Relaxed structures: MgZn3S4

Biaxial strain was applied to MgZn3S4 in the (001) plane. Positive strain is tensile. The atoms and the rest of the lattice relaxed, so that the only stress is the imposed one.

MgZn3S4 (Pmm2), relaxed in LDA (SIESTA):
{"group": "Pmm2", "cell": {"a": 3.818, "b": 7.664, "c": 5.409}, "sites": [["Mg", "1c", 0.5, 0, 0.0011], ["S", "1a", 0, 0, 0.2718], ["S", "1b", 0, 0.5, 0.2435], ["S", "2h", 0.5, 0.2585, 0.7432], ["Zn", "1d", 0.5, 0.5, 0.9982], ["Zn", "2g", 0, 0.2571, 0.4996]]}

MgZn3S4 (Pmm2), +1% biaxial strain in the (001) plane, relaxed in PBE (VASP):
{"group": "Pmm2", "cell": {"a": 3.931, "b": 7.871, "c": 5.441}, "sites": [["Mg", "1c", 0.5, 0, 0.0016], ["S", "1a", 0, 0, 0.2674], ["S", "1b", 0, 0.5, 0.2448], ["S", "2h", 0.5, 0.257, 0.7443], ["Zn", "1d", 0.5, 0.5, 0.998], ["Zn", "2g", 0, 0.2552, 0.4998]]}

MgZn3S4 (Pmm2), +1% biaxial strain in the (001) plane, relaxed in LDA (SIESTA):
{"group": "Pmm2", "cell": {"a": 3.856, "b": 7.741, "c": 5.338}, "sites": [["Mg", "1c", 0.5, 0, 0.0008], ["S", "1a", 0, 0, 0.272], ["S", "1b", 0, 0.5, 0.2433], ["S", "2h", 0.5, 0.2587, 0.7432], ["Zn", "1d", 0.5, 0.5, 0.9983], ["Zn", "2g", 0, 0.2571, 0.4996]]}

MgZn3S4 (Pmm2), +2% biaxial strain in the (001) plane, relaxed in PBE (VASP):
{"group": "Pmm2", "cell": {"a": 3.97, "b": 7.949, "c": 5.371}, "sites": [["Mg", "1c", 0.5, 0, 0.0015], ["S", "1a", 0, 0, 0.2674], ["S", "1b", 0, 0.5, 0.2447], ["S", "2h", 0.5, 0.2572, 0.7444], ["Zn", "1d", 0.5, 0.5, 0.998], ["Zn", "2g", 0, 0.2553, 0.4998]]}

MgZn3S4 (Pmm2), +2% biaxial strain in the (001) plane, relaxed in LDA (SIESTA):
{"group": "Pmm2", "cell": {"a": 3.895, "b": 7.817, "c": 5.265}, "sites": [["Mg", "1c", 0.5, 0, 0.0006], ["S", "1a", 0, 0, 0.2722], ["S", "1b", 0, 0.5, 0.2432], ["S", "2h", 0.5, 0.2589, 0.7432], ["Zn", "1d", 0.5, 0.5, 0.9984], ["Zn", "2g", 0, 0.2572, 0.4996]]}

MgZn3S4 (Pmm2), +3% biaxial strain in the (001) plane, relaxed in PBE (VASP):
{"group": "Pmm2", "cell": {"a": 4.009, "b": 8.027, "c": 5.3}, "sites": [["Mg", "1c", 0.5, 0, 0.0014], ["S", "1a", 0, 0, 0.2674], ["S", "1b", 0, 0.5, 0.2446], ["S", "2h", 0.5, 0.2573, 0.7444], ["Zn", "1d", 0.5, 0.5, 0.998], ["Zn", "2g", 0, 0.2553, 0.4998]]}

MgZn3S4 (Pmm2), +3% biaxial strain in the (001) plane, relaxed in LDA (SIESTA):
{"group": "Pmm2", "cell": {"a": 3.933, "b": 7.894, "c": 5.191}, "sites": [["Mg", "1c", 0.5, 0, 0.0003], ["S", "1a", 0, 0, 0.2725], ["S", "1b", 0, 0.5, 0.243], ["S", "2h", 0.5, 0.259, 0.7431], ["Zn", "1d", 0.5, 0.5, 0.9985], ["Zn", "2g", 0, 0.2572, 0.4997]]}

MgZn3S4 (Pmm2), +3% biaxial strain in the (001) plane, other dimensions held, relaxed in PBE (VASP):
{"group": "Pmm2", "cell": {"a": 4.009, "b": 8.027, "c": 5.508}, "sites": [["Mg", "1c", 0.5, 0, 0.0023], ["S", "1a", 0, 0, 0.2674], ["S", "1b", 0, 0.5, 0.2448], ["S", "2h", 0.5, 0.2572, 0.7443], ["Zn", "1d", 0.5, 0.5, 0.9973], ["Zn", "2g", 0, 0.2554, 0.4998]]}

MgZn3S4 (Pmm2), +3% biaxial strain in the (001) plane, other dimensions held, relaxed in LDA (SIESTA):
{"group": "Pmm2", "cell": {"a": 3.933, "b": 7.894, "c": 5.409}, "sites": [["Mg", "1c", 0.5, 0, 0.0018], ["S", "1a", 0, 0, 0.2728], ["S", "1b", 0, 0.5, 0.243], ["S", "2h", 0.5, 0.2591, 0.7428], ["Zn", "1d", 0.5, 0.5, 0.9972], ["Zn", "2g", 0, 0.2576, 0.4998]]}
